Relaxed structures: Ru4Ni

In Ru4Ni, every Ni atom was replaced by Co, Cu or Pt. Each began in the structure of Ru4Ni, and the atoms and the lattice relaxed within its symmetry.

Ru4Ni (Immm), relaxed in PBEsol (Quantum ESPRESSO):
{"group": "Immm", "cell": {"a": 2.658, "b": 3.687, "c": 13.091}, "sites": [["Ni", "2a", 0, 0, 0], ["Ru", "4i", 0, 0, 0.1942], ["Ru", "4i", 0, 0, 0.4005]]}

Ru4Co (Immm), relaxed in PBEsol (Quantum ESPRESSO):
{"group": "Immm", "cell": {"a": 2.639, "b": 3.688, "c": 13.086}, "sites": [["Co", "2a", 0, 0, 0], ["Ru", "4i", 0, 0, 0.1948], ["Ru", "4i", 0, 0, 0.4024]]}

Ru4Cu (Immm), relaxed in PBEsol (Quantum ESPRESSO):
{"group": "Immm", "cell": {"a": 2.674, "b": 3.706, "c": 13.147}, "sites": [["Cu", "2a", 0, 0, 0], ["Ru", "4i", 0, 0, 0.1955], ["Ru", "4i", 0, 0, 0.3991]]}

Ru4Pt (Immm), relaxed in PBEsol (Quantum ESPRESSO):
{"group": "Immm", "cell": {"a": 2.682, "b": 3.772, "c": 13.507}, "sites": [["Pt", "2a", 0, 0, 0], ["Ru", "4i", 0, 0, 0.1987], ["Ru", "4i", 0, 0, 0.3926]]}

Ru4Pt (Immm), held on the lattice of Ru4Ni, relaxed in r2SCAN (VASP):
{"group": "Immm", "cell": {"a": 2.676, "b": 3.707, "c": 13.17}, "sites": [["Pt", "2a", 0, 0, 0], ["Ru", "4i", 0, 0, 0.199], ["Ru", "4i", 0, 0, 0.394]]}

Ru4Pt (Immm), held on the lattice of Ru4Ni, relaxed in PBEsol (Quantum ESPRESSO):
{"group": "Immm", "cell": {"a": 2.658, "b": 3.687, "c": 13.09}, "sites": [["Pt", "2a", 0, 0, 0], ["Ru", "4i", 0, 0, 0.1993], ["Ru", "4i", 0, 0, 0.3944]]}
